Relaxed structures: Pd3Cu13

One point defect at a time was put into Pd3Cu13: Pd vacancy (next to 11 Cu and 1 Pd); Cu-on-Pd antisite (next to 11 Cu and 1 Pd); B interstitial. The perfect cell has 32 atoms. Its lattice was held, and the atoms relaxed.

Pd3Cu13 (Amm2), relaxed in r2SCAN:
{"group": "Amm2", "cell": {"a": 7.329, "b": 7.188, "c": 7.391}, "sites": [["Cu", "2a", 0, 0, 0.4869], ["Cu", "2b", 0.5, 0, 0.4838], ["Cu", "2b", 0.5, 0, 0.9968], ["Cu", "4c", 0.2526, 0, 0.2459], ["Cu", "4d", 0, 0.2485, 0.2456], ["Cu", "4e", 0.5, 0.2416, 0.2405], ["Cu", "8f", 0.2544, 0.2492, 0.4904], ["Pd", "2a", 0, 0, 0.0016], ["Pd", "4c", 0.2569, 0, 0.7369]]}

Pd3Cu13 (Amm2), relaxed in PBEsol:
{"group": "Amm2", "cell": {"a": 7.287, "b": 7.17, "c": 7.349}, "sites": [["Cu", "2a", 0, 0, 0.4872], ["Cu", "2b", 0.5, 0, 0.4841], ["Cu", "2b", 0.5, 0, 0.9967], ["Cu", "4c", 0.2525, 0, 0.2456], ["Cu", "4d", 0, 0.2486, 0.2452], ["Cu", "4e", 0.5, 0.2422, 0.2406], ["Cu", "8f", 0.2542, 0.2492, 0.4905], ["Pd", "2a", 0, 0, 0.0008], ["Pd", "4c", 0.2567, 0, 0.7372]]}

Pd3Cu13 (Amm2), relaxed in r2SCAN+rVV10:
{"group": "Amm2", "cell": {"a": 7.291, "b": 7.159, "c": 7.364}, "sites": [["Cu", "2a", 0, 0, 0.4869], ["Cu", "2b", 0.5, 0, 0.4837], ["Cu", "2b", 0.5, 0, 0.9969], ["Cu", "4c", 0.2526, 0, 0.2459], ["Cu", "4d", 0, 0.2484, 0.2455], ["Cu", "4e", 0.5, 0.2415, 0.2405], ["Cu", "8f", 0.2545, 0.2492, 0.4904], ["Pd", "2a", 0, 0, 0.0014], ["Pd", "4c", 0.2569, 0, 0.7369]]}

A neutral Pd vacancy (next to 11 Cu and 1 Pd) in Pd3Cu13 (Amm2), 32-atom cell, relaxed in r2SCAN:
31
Lattice="0 -7.1881 0 7.3292 0 0 0 0 7.3913" pbc="T T T"
Cu 3.656 -5.463 1.785
Cu 0.006 -5.411 1.811
Pd 1.884 -3.594 1.761
Pd 5.443 -3.594 1.75
Cu 0.006 -1.777 1.811
Cu 3.656 -1.726 1.785
Cu 1.851 0 1.82
Cu 5.491 0 1.795
Cu 5.458 -5.4 3.629
Cu 5.458 -1.788 3.629
Cu 0.015 0 3.62
Cu 3.635 0 3.618
Cu 1.851 -5.455 3.681
Pd 0.009 -3.594 3.717
Cu 3.646 -3.594 3.692
Cu 1.851 -1.733 3.681
Pd 5.46 0 5.449
Cu 0.048 -5.411 5.498
Cu 3.615 -5.397 5.475
Cu 1.86 -3.594 5.511
Cu 5.466 -3.594 5.508
Cu 0.048 -1.777 5.498
Cu 3.615 -1.791 5.475
Cu 1.873 -5.399 7.293
Cu 5.468 -5.394 7.312
Cu 0.003 -3.594 7.283
Cu 3.662 -3.594 7.259
Cu 1.873 -1.789 7.293
Cu 5.468 -1.794 7.312
Pd 0.064 0 7.346
Cu 3.63 0 7.332

A neutral Pd vacancy (next to 11 Cu and 1 Pd) in Pd3Cu13 (Amm2), 32-atom cell, relaxed in PBEsol:
31
Lattice="0 -7.1702 0 7.287 0 0 0 0 7.3492" pbc="T T T"
Pd 5.414 -3.585 1.743
Cu 0.006 -5.397 1.798
Cu 3.636 -5.446 1.775
Pd 1.872 -3.585 1.754
Cu 0.006 -1.773 1.798
Cu 3.636 -1.724 1.775
Cu 1.839 0 1.808
Cu 5.46 0 1.784
Cu 5.429 -5.387 3.61
Cu 5.429 -1.784 3.61
Cu 0.017 0 3.603
Cu 3.613 0 3.601
Cu 1.839 -5.437 3.657
Pd 0.009 -3.585 3.691
Cu 3.627 -3.585 3.669
Cu 1.839 -1.733 3.657
Cu 3.595 -5.386 5.445
Cu 3.595 -1.784 5.445
Pd 5.431 0 5.421
Cu 0.047 -5.397 5.464
Cu 1.849 -3.585 5.479
Cu 5.436 -3.585 5.476
Cu 0.047 -1.773 5.464
Cu 0.002 -3.585 7.244
Cu 3.641 -3.585 7.22
Cu 1.859 -5.385 7.254
Cu 5.438 -5.381 7.272
Cu 1.859 -1.785 7.254
Cu 5.438 -1.789 7.272
Pd 0.062 0 7.301
Cu 3.606 0 7.287

A neutral Pd vacancy (next to 11 Cu and 1 Pd) in Pd3Cu13 (Amm2), 32-atom cell, relaxed in r2SCAN+rVV10:
31
Lattice="0 -7.1594 0 7.2905 0 0 0 0 7.3644" pbc="T T T"
Pd 5.414 -3.58 1.745
Cu 0.006 -5.391 1.803
Cu 3.637 -5.442 1.778
Pd 1.874 -3.58 1.756
Cu 0.006 -1.769 1.803
Cu 3.637 -1.717 1.778
Cu 1.841 0 1.814
Cu 5.463 0 1.788
Cu 5.429 -5.379 3.616
Cu 5.429 -1.78 3.616
Cu 0.017 0 3.609
Cu 3.614 0 3.607
Cu 1.841 -5.435 3.668
Pd 0.009 -3.58 3.703
Cu 3.627 -3.58 3.68
Cu 1.841 -1.725 3.668
Pd 5.432 0 5.43
Cu 0.051 -5.39 5.477
Cu 3.593 -5.378 5.455
Cu 1.851 -3.58 5.491
Cu 5.437 -3.58 5.488
Cu 0.051 -1.769 5.477
Cu 3.593 -1.782 5.455
Cu 3.643 -3.58 7.232
Cu 1.864 -5.377 7.266
Cu 5.439 -5.372 7.286
Cu 0.002 -3.58 7.256
Cu 1.864 -1.783 7.266
Cu 5.439 -1.787 7.286
Pd 0.067 0 7.317
Cu 3.607 0 7.303

A neutral Cu-on-Pd antisite (next to 11 Cu and 1 Pd) in Pd3Cu13 (Amm2), 32-atom cell, relaxed in r2SCAN:
32
Lattice="0 -7.1881 0 7.3292 0 0 0 0 7.3913" pbc="T T T"
Pd 5.444 -3.594 1.749
Cu 3.662 -5.458 1.781
Cu 0.001 -5.408 1.812
Pd 1.884 -3.594 1.755
Cu 0.001 -1.78 1.812
Cu 3.662 -1.73 1.781
Cu 1.851 0 1.818
Cu 5.482 0 1.81
Cu 5.461 -5.4 3.624
Cu 5.461 -1.788 3.624
Cu 0.021 0 3.621
Cu 3.636 0 3.612
Cu 1.856 -5.426 3.658
Pd 0.001 -3.594 3.707
Cu 3.658 -3.594 3.68
Cu 1.856 -1.762 3.658
Pd 5.456 0 5.448
Cu 0.031 -5.395 5.5
Cu 3.638 -5.368 5.473
Cu 1.857 -3.594 5.51
Cu 5.473 -3.594 5.51
Cu 0.031 -1.793 5.5
Cu 3.638 -1.82 5.473
Cu 1.867 0 5.462
Cu 1.872 -5.393 7.3
Cu 5.467 -5.391 7.317
Cu 0 -3.594 7.289
Cu 3.667 -3.594 7.265
Cu 1.872 -1.795 7.3
Cu 5.467 -1.798 7.317
Cu 3.639 0 7.34
Pd 0.038 0 7.369

A neutral Cu-on-Pd antisite (next to 11 Cu and 1 Pd) in Pd3Cu13 (Amm2), 32-atom cell, relaxed in PBEsol:
32
Lattice="0 -7.1702 0 7.287 0 0 0 0 7.3492" pbc="T T T"
Pd 1.872 -3.585 1.748
Pd 5.414 -3.585 1.742
Cu 0.002 -5.394 1.798
Cu 3.641 -5.441 1.772
Cu 0.002 -1.777 1.798
Cu 3.641 -1.73 1.772
Cu 1.84 0 1.806
Cu 5.451 0 1.798
Cu 1.844 -5.41 3.635
Cu 5.432 -5.386 3.605
Cu 1.844 -1.76 3.635
Cu 5.432 -1.784 3.605
Cu 0.02 0 3.601
Cu 3.616 0 3.593
Pd 0.001 -3.585 3.681
Cu 3.638 -3.585 3.657
Cu 3.618 -5.357 5.443
Cu 3.618 -1.814 5.443
Cu 1.854 0 5.432
Pd 5.427 0 5.419
Cu 0.028 -5.381 5.467
Cu 1.845 -3.585 5.477
Cu 5.442 -3.585 5.477
Cu 0.028 -1.79 5.467
Cu 3.645 -3.585 7.226
Cu 1.858 -5.379 7.261
Cu 5.437 -5.377 7.277
Cu 0 -3.585 7.25
Cu 1.858 -1.791 7.261
Cu 5.437 -1.793 7.277
Pd 0.036 0 7.324
Cu 3.619 0 7.298

A neutral Cu-on-Pd antisite (next to 11 Cu and 1 Pd) in Pd3Cu13 (Amm2), 32-atom cell, relaxed in r2SCAN+rVV10:
32
Lattice="0 -7.1594 0 7.2905 0 0 0 0 7.3644" pbc="T T T"
Pd 1.875 -3.58 1.749
Pd 5.415 -3.58 1.743
Cu 0.001 -5.387 1.804
Cu 3.643 -5.438 1.775
Cu 0.001 -1.772 1.804
Cu 3.643 -1.722 1.775
Cu 1.841 0 1.812
Cu 5.454 0 1.804
Cu 1.847 -5.405 3.645
Cu 5.432 -5.379 3.612
Cu 1.847 -1.755 3.645
Cu 5.432 -1.78 3.612
Cu 0.021 0 3.607
Cu 3.616 0 3.599
Pd 0.001 -3.58 3.693
Cu 3.639 -3.58 3.667
Cu 1.857 0 5.442
Pd 5.428 0 5.429
Cu 0.031 -5.373 5.48
Cu 3.618 -5.346 5.454
Cu 1.847 -3.58 5.49
Cu 5.444 -3.58 5.49
Cu 0.031 -1.787 5.48
Cu 3.618 -1.813 5.454
Cu 3.647 -3.58 7.238
Cu 1.862 -5.371 7.274
Cu 5.438 -5.369 7.291
Cu 0 -3.58 7.262
Cu 1.862 -1.788 7.274
Cu 5.438 -1.791 7.291
Pd 0.038 0 7.342
Cu 3.62 0 7.314

A neutral B interstitial in Pd3Cu13 (Amm2), 32-atom cell, relaxed in r2SCAN:
33
Lattice="0 -7.1881 0 7.3292 0 0 0 0 7.3913" pbc="T T T"
Cu 3.665 0 0.017
Pd 0 0 0.076
Cu 0 -5.368 1.804
Cu 3.665 -5.438 1.781
Pd 1.897 -3.594 1.759
Pd 5.432 -3.594 1.759
Cu 0 -1.82 1.804
Cu 3.665 -1.75 1.781
Cu 1.871 0 1.809
Cu 5.458 0 1.809
Cu 0 0 3.463
Cu 3.665 0 3.526
Cu 1.877 -5.387 3.615
Cu 5.452 -5.387 3.615
Cu 1.877 -1.801 3.615
Cu 5.452 -1.801 3.615
Pd 0 -3.594 3.669
Cu 3.665 -3.594 3.664
B 0 0 5.448
Pd 1.995 0 5.447
Pd 5.334 0 5.447
Cu 3.665 -5.275 5.476
Cu 1.866 -3.594 5.511
Cu 5.463 -3.594 5.511
Cu 3.665 -1.913 5.476
Cu 0 -5.227 5.552
Cu 0 -1.961 5.552
Cu 1.888 -5.37 7.337
Cu 5.441 -5.37 7.337
Cu 3.665 -3.594 7.289
Cu 1.888 -1.818 7.337
Cu 5.441 -1.818 7.337
Cu 0 -3.594 7.361

A neutral B interstitial in Pd3Cu13 (Amm2), 32-atom cell, relaxed in PBEsol:
33
Lattice="0 -7.1702 0 7.287 0 0 0 0 7.3492" pbc="T T T"
Cu 3.644 0 0.019
Pd 0 0 0.074
Cu 0 -5.354 1.791
Cu 3.644 -5.42 1.773
Pd 1.884 -3.585 1.752
Pd 5.403 -3.585 1.752
Cu 0 -1.816 1.791
Cu 3.644 -1.75 1.773
Cu 1.861 0 1.797
Cu 5.426 0 1.797
Cu 0 0 3.442
Cu 3.644 0 3.508
Cu 1.862 -5.375 3.597
Cu 5.425 -5.375 3.597
Pd 0 -3.585 3.644
Cu 3.644 -3.585 3.642
Cu 1.862 -1.795 3.597
Cu 5.425 -1.795 3.597
Cu 3.644 -5.264 5.445
Cu 3.644 -1.906 5.445
B 0 0 5.415
Pd 1.986 0 5.419
Pd 5.301 0 5.419
Cu 0 -5.218 5.515
Cu 1.853 -3.585 5.478
Cu 5.434 -3.585 5.478
Cu 0 -1.952 5.515
Cu 1.874 -5.357 7.295
Cu 5.413 -5.357 7.295
Cu 0 -3.585 7.318
Cu 3.644 -3.585 7.251
Cu 1.874 -1.813 7.295
Cu 5.413 -1.813 7.295

A neutral B interstitial in Pd3Cu13 (Amm2), 32-atom cell, relaxed in r2SCAN+rVV10:
33
Lattice="0 -7.1594 0 7.2905 0 0 0 0 7.3644" pbc="T T T"
Cu 3.645 0 0.021
Pd 0 0 0.074
Cu 3.645 -5.416 1.776
Cu 0 -5.347 1.796
Pd 1.888 -3.58 1.754
Pd 5.403 -3.58 1.754
Cu 0 -1.812 1.796
Cu 3.645 -1.743 1.776
Cu 1.862 0 1.802
Cu 5.429 0 1.802
Cu 0 0 3.446
Cu 3.645 0 3.512
Cu 1.866 -5.367 3.603
Cu 5.424 -5.367 3.603
Cu 1.866 -1.792 3.603
Cu 5.424 -1.792 3.603
Pd 0 -3.58 3.655
Cu 3.645 -3.58 3.651
B 0 0 5.422
Pd 1.99 0 5.429
Pd 5.3 0 5.429
Cu 3.645 -5.251 5.456
Cu 0 -5.206 5.531
Cu 1.856 -3.58 5.491
Cu 5.435 -3.58 5.491
Cu 0 -1.954 5.531
Cu 3.645 -1.908 5.456
Cu 1.878 -5.348 7.31
Cu 5.412 -5.348 7.31
Cu 0 -3.58 7.334
Cu 3.645 -3.58 7.263
Cu 1.878 -1.811 7.31
Cu 5.412 -1.811 7.31
